Computed properties of AuInS2 (P-4m2)

AuInS2 was built from CuInS2 (P-4m2) by replacing Cu by Au.

r2SCAN: meta-GGA DFT (our DFT code), gave the structure
HSE06: hybrid DFT (VASP), relaxed for itself
PBEsol: plane-wave DFT (VASP), relaxed for itself

Computing times, on virtual CPUs of a shared Intel Xeon server
Method | k-points | One run
r2SCAN (our DFT code) | 8×8×5 | 2 min on 1 CPU
r2SCAN (GPAW) | 8×8×5 | not given
PBEsol (VASP) | 8×8×5 | not given
r2SCAN+SOC (our DFT code) | 8×8×5 | 3 min on 1 CPU
HSEsol (our DFT code) | 4×4×3 | 1.6 min on 1 CPU
HSE06 (VASP) | 4×4×3 | not given
RPA@r2SCAN (VASP) | n/a | not given
One run is the wall time to compute the 4-atom cell from scratch, at fixed geometry with those k-points, plus any analysis of its bands, orbitals and charges, which differs between methods. Semilocal runs correct the energies, forces and stresses of HSEsol (our DFT code) and HSE06 (VASP) for a coarse k-mesh, and a single run's time leaves them out. The RPA's time for a cell covers about twenty starts of its program, on the primitive cell and several k-meshes, which count as one run.

A machine-learned potential finds that this structure, once disturbed, distorts and gains at least 76 meV per atom. The formation energy's elemental references include the S8 molecule. The HSE06 k-mesh is coarse, which can put its gap about 0.1 eV off.

data_AuInS2
_symmetry_space_group_name_H-M 'P-4m2'
_symmetry_Int_Tables_number 115
_cell_length_a 4.067
_cell_length_b 4.067
_cell_length_c 5.841
_cell_angle_alpha 90
_cell_angle_beta 90
_cell_angle_gamma 90
loop_
_atom_site_label
_atom_site_fract_x
_atom_site_fract_y
_atom_site_fract_z
S1 0 0.5 0.2507
Au1 0 0 0
In1 0.5 0.5 0.5

In has 4 S at 2.50 Å; Au has 4 S at 2.51 Å.

At 0 K, r2SCAN finds it unstable, with imaginary vibration at the zone centre (down to 43i cm⁻¹). The RPA's numerical error is about 5 meV per atom in a crystal with a clear gap and 15 in one without, or at times three times that, so it doesn't resolve smaller differences. In RPA@r2SCAN (VASP), at the r2SCAN geometry, this crystal's formation energy from the elements is −0.391 eV/atom.

Property | r2SCAN | HSE06 | PBEsol
Band gap (eV) | 0.00 | 0.31 | 0.00
Formation energy (eV/atom) | −0.401 | −0.351 | −0.280
Volume per atom (Å³) | 24.15 | 24.11 | 23.59
Harmonic-mean electron mass (m_e) | n/a | 0.058 | n/a
Harmonic-mean hole mass (m_e) | n/a | 0.14 | n/a
Highest TO phonon at Γ (cm⁻¹) | 292 | n/a | 287

It has no band gap in r2SCAN.